Relaxed structures: Zr2N2S

Biaxial strain was applied to Zr2N2S in the (11-20) plane. Positive strain is tensile. The atoms and the rest of the lattice relaxed, so that the only stress is the imposed one.

Zr2N2S (P-3m1), relaxed in PBE (Quantum ESPRESSO):
{"group": "P-3m1", "cell": {"a": 3.631, "c": 6.457}, "sites": [["N", "2d", "1/3", "2/3", 0.3652], ["S", "1a", 0, 0, 0], ["Zr", "2d", "1/3", "2/3", 0.7041]]}

Zr2N2S (P-3m1), -2.4% biaxial strain in the (11-20) plane, relaxed in PBEsol (VASP):
{"group": "C2/m", "cell": {"a": 6.076, "b": 3.674, "c": 6.218, "beta": 90.0}, "sites": [["N", "4i", 0.1712, 0.5, 0.6369], ["S", "2a", 0, 0, 0], ["Zr", "4i", 0.1671, 0.5, 0.2931]]}

Zr2N2S (P-3m1), -1.2% biaxial strain in the (11-20) plane, relaxed in PBEsol (VASP):
{"group": "C2/m", "cell": {"a": 6.151, "b": 3.633, "c": 6.294, "beta": 90.0}, "sites": [["N", "4i", 0.1688, 0.5, 0.636], ["S", "2a", 0, 0, 0], ["Zr", "4i", 0.1669, 0.5, 0.294]]}

Zr2N2S (P-3m1), +1.2% biaxial strain in the (11-20) plane, relaxed in PBEsol (VASP):
{"group": "C2/m", "cell": {"a": 6.3, "b": 3.558, "c": 6.447, "beta": 90.0}, "sites": [["N", "4i", 0.1647, 0.5, 0.6343], ["S", "2a", 0, 0, 0], ["Zr", "4i", 0.1664, 0.5, 0.2958]]}

Zr2N2S (P-3m1), +2.4% biaxial strain in the (11-20) plane, relaxed in PBEsol (VASP):
{"group": "C2/m", "cell": {"a": 6.375, "b": 3.525, "c": 6.523, "beta": 90.0}, "sites": [["N", "4i", 0.1631, 0.5, 0.6335], ["S", "2a", 0, 0, 0], ["Zr", "4i", 0.1661, 0.5, 0.2968]]}

Zr2N2S (P-3m1), +2.4% biaxial strain in the (11-20) plane, relaxed in PBE (Quantum ESPRESSO):
{"group": "C2/m", "cell": {"a": 6.44, "b": 3.562, "c": 6.612, "beta": 90.0}, "sites": [["N", "4i", 0.1632, 0.5, 0.6332], ["S", "2a", 0, 0, 0], ["Zr", "4i", 0.1663, 0.5, 0.2978]]}

Zr2N2S (P-3m1), +2.4% biaxial strain in the (11-20) plane, relaxed in r2SCAN (VASP):
{"group": "C2/m", "cell": {"a": 6.419, "b": 3.552, "c": 6.593, "beta": 90.0}, "sites": [["N", "4i", 0.1633, 0.5, 0.6326], ["S", "2a", 0, 0, 0], ["Zr", "4i", 0.1663, 0.5, 0.2978]]}

Zr2N2S (P-3m1), +2.4% biaxial strain in the (11-20) plane, other dimensions held, relaxed in PBEsol (VASP):
{"group": "C2/m", "cell": {"a": 6.375, "b": 3.594, "c": 6.523, "beta": 90.0}, "sites": [["N", "4i", 0.1648, 0.5, 0.6334], ["S", "2a", 0, 0, 0], ["Zr", "4i", 0.1664, 0.5, 0.2982]]}
